Cubic Dy3Fe20As6 from first principles

The starting structure is that of Pr3Pd20P6 (Fm-3m), with Pr replaced by Dy, Pd replaced by Fe, and P replaced by As.

VASP relaxed the atoms and the lattice in PBE, with PBE PAW potentials (Fe_pv, As, Dy_3), a 520 eV cutoff, Gaussian smearing of 0.1 eV and 4×4×4 k-points along the computed cell's own vectors. The spins are collinear and spin–orbit coupling is left out, so no moment has an orbital part. An atom's moment is the part within a sphere round it, so the atoms' moments needn't add up to the cell's. In a test, such moments on V to Ni lay typically 0.2 to 0.4 μB from measured ordered moments.

Computing times, on virtual CPUs of a shared Intel Xeon server
Method | k-points | Work | Runs | Total CPU time
PBE (VASP) | 4×4×4 | 1 cell of 29 atoms, relaxed | 2 | 2 h
A total includes any relaxation, mostly from another method's geometry, and further runs for band edges, spin states, other properties or references, whose cells and meshes can differ.

A machine-learned potential finds that the relaxed structure, once disturbed, distorts and gains about 81 meV per atom or more. The 4f electrons of Dy are frozen in the core, as in Dy³⁺, so no computed moment includes theirs. By Hund's rules the free ion has 10 μB, from spin and orbit together, and a crystal's field can lower that. The PBE formation energy is against the pure elements, each relaxed by the same method, and has no fitted corrections. In a test on known compounds, such values lay typically 0.05 eV per atom from measured enthalpies, and over 0.18 in one case of ten. It doesn't show whether the crystal is stable against other compounds.

The crystal is cubic (Fm-3m). Its 29-atom cell in JSON:
{"lattice_angstrom": [[0.0, 5.8881, 5.8881], [5.8881, 0.0, 5.8881], [5.8881, 5.8881, 0.0]], "species": ["Fe", "Fe", "Fe", "Fe", "Fe", "Fe", "Fe", "Fe", "Fe", "Fe", "Fe", "Fe", "Fe", "Fe", "Fe", "Fe", "Fe", "Fe", "Fe", "Fe", "As", "As", "As", "As", "As", "As", "Dy", "Dy", "Dy"], "fractional": [[0.3831, 0.3831, 0.3831], [0.6169, 0.6169, 0.6169], [0.3831, 0.3831, 0.8506], [0.3831, 0.8506, 0.3831], [0.6169, 0.6169, 0.1494], [0.6169, 0.1494, 0.6169], [0.8506, 0.3831, 0.3831], [0.1494, 0.6169, 0.6169], [0.3634, 0.0, 0.0], [0.6366, 0.0, 0.0], [0.0, 0.3634, 0.6366], [0.0, 0.6366, 0.3634], [0.0, 0.3634, 0.0], [0.6366, 0.0, 0.3634], [0.0, 0.6366, 0.0], [0.3634, 0.0, 0.6366], [0.0, 0.0, 0.3634], [0.0, 0.0, 0.6366], [0.6366, 0.3634, 0.0], [0.3634, 0.6366, 0.0], [0.7338, 0.2662, 0.2662], [0.2662, 0.7338, 0.7338], [0.2662, 0.7338, 0.2662], [0.7338, 0.2662, 0.7338], [0.2662, 0.2662, 0.7338], [0.7338, 0.7338, 0.2662], [0.25, 0.25, 0.25], [0.75, 0.75, 0.75], [0.0, 0.0, 0.0]]}

Spin moments in μB, without the 4f electrons of Dy, in the same order of atoms:
PBE: 1.87 1.87 1.87 1.87 1.87 1.87 1.87 1.87 2.29 2.29 2.29 2.29 2.29 2.29 2.29 2.29 2.29 2.29 2.29 2.29 −0.09 −0.09 −0.09 −0.09 −0.09 −0.09 −0.50 −0.50 −0.27

Net spin moment of the 29-atom cell, without the 4f electrons of Dy: PBE gives 39.68 μB
Formation energy: PBE gives −0.044 eV/atom
Volume: PBE gives 14.08 Å³ per atom

In PBE the state given has antiparallel spins that don't cancel, and no gap or one of under 0.1 eV. Its spins started with sizes of 3 μB on Fe. The crystal was relaxed from a start with parallel spins. No other order was tried, so the true one is left open. The relaxation kept the symmetry of the atoms and their starting spins. Any distortions of under 0.02 Å were then averaged out.